Relaxed structures: Au2Ni3Sn2

One point defect at a time was put into Au2Ni3Sn2: Ni vacancy (14-fold site); Ni-on-Au antisite; Au interstitial. The perfect cell has 28 atoms. Its lattice was held, and the atoms relaxed.

Au2Ni3Sn2 (R-3m), relaxed in PBEsol:
{"group": "R-3m", "cell": {"a": 4.306, "c": 20.184}, "sites": [["Au", "6c", 0, 0, 0.1324], ["Ni", "3a", 0, 0, 0], ["Ni", "6c", 0, 0, 0.2647], ["Sn", "6c", 0, 0, 0.3938]]}

Au2Ni3Sn2 (R-3m), relaxed in r2SCAN+rVV10:
{"group": "R-3m", "cell": {"a": 4.305, "c": 20.263}, "sites": [["Au", "6c", 0, 0, 0.1323], ["Ni", "3a", 0, 0, 0], ["Ni", "6c", 0, 0, 0.2646], ["Sn", "6c", 0, 0, 0.3931]]}

A neutral Ni vacancy (14-fold site) in Au2Ni3Sn2 (R-3m), 28-atom cell, relaxed in r2SCAN:
{"group": "R-3m", "cell": {"a": 8.641, "c": 20.404}, "sites": [["Au", "6c", 0, 0, 0.1266], ["Au", "18h", 0.0072, 0.5036, 0.8678], ["Ni", "6c", 0, 0, 0.264], ["Ni", "9e", 0, 0.5, 0], ["Ni", "18h", 0.0055, 0.5027, 0.2614], ["Sn", "6c", 0, 0, 0.3918], ["Sn", "18h", 0.0037, 0.5019, 0.6098]]}

A neutral Ni vacancy (14-fold site) in Au2Ni3Sn2 (R-3m), 28-atom cell, relaxed in PBEsol:
{"group": "R-3m", "cell": {"a": 8.611, "c": 20.184}, "sites": [["Au", "6c", 0, 0, 0.1275], ["Au", "18h", 0.0068, 0.5034, 0.8676], ["Ni", "6c", 0, 0, 0.2643], ["Ni", "9e", 0, 0.5, 0], ["Ni", "18h", 0.0054, 0.5027, 0.2621], ["Sn", "6c", 0, 0, 0.3937], ["Sn", "18h", 0.0039, 0.5019, 0.6085]]}

A neutral Ni vacancy (14-fold site) in Au2Ni3Sn2 (R-3m), 28-atom cell, relaxed in r2SCAN+rVV10:
{"group": "R-3m", "cell": {"a": 8.609, "c": 20.263}, "sites": [["Au", "6c", 0, 0, 0.1267], ["Au", "18h", 0.0072, 0.5036, 0.8677], ["Ni", "6c", 0, 0, 0.2642], ["Ni", "9e", 0, 0.5, 0], ["Ni", "18h", 0.0054, 0.5027, 0.2618], ["Sn", "6c", 0, 0, 0.3926], ["Sn", "18h", 0.0038, 0.5019, 0.6093]]}

A neutral Ni-on-Au antisite in Au2Ni3Sn2 (R-3m), 28-atom cell, relaxed in r2SCAN:
{"group": "R3m", "cell": {"a": 8.641, "c": 20.404}, "sites": [["Au", "3a", 0, 0, 0.3685], ["Au", "9b", 0.0023, 0.5012, 0.6332], ["Au", "9b", 0.0159, 0.508, 0.3652], ["Ni", "3a", 0, 0, 0.2339], ["Ni", "3a", 0, 0, 0.5012], ["Ni", "3a", 0, 0, 0.6251], ["Ni", "3a", 0, 0, 0.758], ["Ni", "9b", 0.0016, 0.5008, 0.767], ["Ni", "9b", 0.167, 0.334, 0.5692], ["Ni", "9b", 0.1694, 0.3389, 0.8329], ["Sn", "3a", 0, 0, 0.1048], ["Sn", "3a", 0, 0, 0.8885], ["Sn", "9b", 0.1669, 0.3338, 0.4413], ["Sn", "9b", 0.1698, 0.3395, 0.2313]]}

A neutral Ni-on-Au antisite in Au2Ni3Sn2 (R-3m), 28-atom cell, relaxed in PBEsol:
{"group": "R3m", "cell": {"a": 8.611, "c": 20.184}, "sites": [["Au", "3a", 0, 0, 0.3678], ["Au", "9b", 0.0035, 0.5017, 0.6335], ["Au", "9b", 0.015, 0.5075, 0.3652], ["Ni", "3a", 0, 0, 0.2333], ["Ni", "3a", 0, 0, 0.5013], ["Ni", "3a", 0, 0, 0.6261], ["Ni", "3a", 0, 0, 0.758], ["Ni", "9b", 0.0015, 0.5007, 0.7674], ["Ni", "9b", 0.1669, 0.3337, 0.5685], ["Ni", "9b", 0.1695, 0.339, 0.833], ["Sn", "3a", 0, 0, 0.1029], ["Sn", "3a", 0, 0, 0.8893], ["Sn", "9b", 0.1667, 0.3334, 0.44], ["Sn", "9b", 0.1696, 0.3392, 0.2328]]}

A neutral Ni-on-Au antisite in Au2Ni3Sn2 (R-3m), 28-atom cell, relaxed in r2SCAN+rVV10:
{"group": "R3m", "cell": {"a": 8.609, "c": 20.263}, "sites": [["Au", "3a", 0, 0, 0.3682], ["Au", "9b", 0.0029, 0.5014, 0.6334], ["Au", "9b", 0.0158, 0.5079, 0.3651], ["Ni", "3a", 0, 0, 0.2331], ["Ni", "3a", 0, 0, 0.5013], ["Ni", "3a", 0, 0, 0.6256], ["Ni", "3a", 0, 0, 0.7581], ["Ni", "9b", 0.0016, 0.5008, 0.7676], ["Ni", "9b", 0.167, 0.3339, 0.5687], ["Ni", "9b", 0.1694, 0.3389, 0.8329], ["Sn", "3a", 0, 0, 0.1036], ["Sn", "3a", 0, 0, 0.8888], ["Sn", "9b", 0.1668, 0.3336, 0.4407], ["Sn", "9b", 0.1697, 0.3394, 0.2321]]}

A neutral Au interstitial in Au2Ni3Sn2 (R-3m), 28-atom cell, relaxed in r2SCAN:
{"group": "C2", "cell": {"a": 14.488, "b": 8.641, "c": 8.435, "beta": 123.6}, "sites": [["Au", "2b", 0, 0.5018, 0.5], ["Au", "4c", 0.1218, 0.2381, 0.6412], ["Au", "4c", 0.1221, 0.7648, 0.6416], ["Au", "4c", 0.1262, 0.0014, 0.8738], ["Au", "4c", 0.1414, 0.5012, 0.8853], ["Ni", "2a", 0, 0.0009, 0], ["Ni", "2a", 0, 0.5012, 0], ["Ni", "4c", 0.0169, 0.7452, 0.2391], ["Ni", "4c", 0.0169, 0.2571, 0.2389], ["Ni", "4c", 0.239, 0.0013, 0.2729], ["Ni", "4c", 0.2473, 0.5016, 0.2527], ["Ni", "4c", 0.25, 0.751, 0.4998], ["Sn", "4c", 0.1058, 0.0012, 0.3894], ["Sn", "4c", 0.1276, 0.5011, 0.3724], ["Sn", "4c", 0.1417, 0.7537, 0.1058], ["Sn", "4c", 0.1418, 0.2489, 0.1059]]}

A neutral Au interstitial in Au2Ni3Sn2 (R-3m), 28-atom cell, relaxed in PBEsol:
{"group": "C2", "cell": {"a": 14.345, "b": 8.611, "c": 8.366, "beta": 123.26}, "sites": [["Au", "2b", 0, 0.5015, 0.5], ["Au", "4c", 0.1214, 0.2387, 0.6412], ["Au", "4c", 0.1215, 0.7641, 0.6413], ["Au", "4c", 0.1264, 0.0014, 0.8736], ["Au", "4c", 0.1412, 0.5012, 0.8841], ["Ni", "2a", 0, 0.001, 0], ["Ni", "2a", 0, 0.5013, 0], ["Ni", "4c", 0.0172, 0.2575, 0.239], ["Ni", "4c", 0.0172, 0.7449, 0.2391], ["Ni", "4c", 0.2391, 0.0013, 0.2735], ["Ni", "4c", 0.2475, 0.5014, 0.2525], ["Ni", "4c", 0.25, 0.7511, 0.4999], ["Sn", "4c", 0.1045, 0.0012, 0.3904], ["Sn", "4c", 0.1278, 0.5012, 0.3722], ["Sn", "4c", 0.143, 0.7539, 0.1044], ["Sn", "4c", 0.143, 0.2487, 0.1045]]}

A neutral Au interstitial in Au2Ni3Sn2 (R-3m), 28-atom cell, relaxed in r2SCAN+rVV10:
{"group": "R-3m", "cell": {"a": 8.609, "c": 20.263}, "sites": [["Au", "3a", 0, 0, 0], ["Au", "6c", 0, 0, 0.3738], ["Au", "18h", 0.0176, 0.5088, 0.3674], ["Ni", "3b", 0, 0, 0.5], ["Ni", "6c", 0, 0, 0.2473], ["Ni", "9d", 0, 0.5, 0.5], ["Ni", "18h", 0.0081, 0.5041, 0.765], ["Sn", "6c", 0, 0, 0.1277], ["Sn", "18h", 0.0033, 0.5016, 0.107]]}
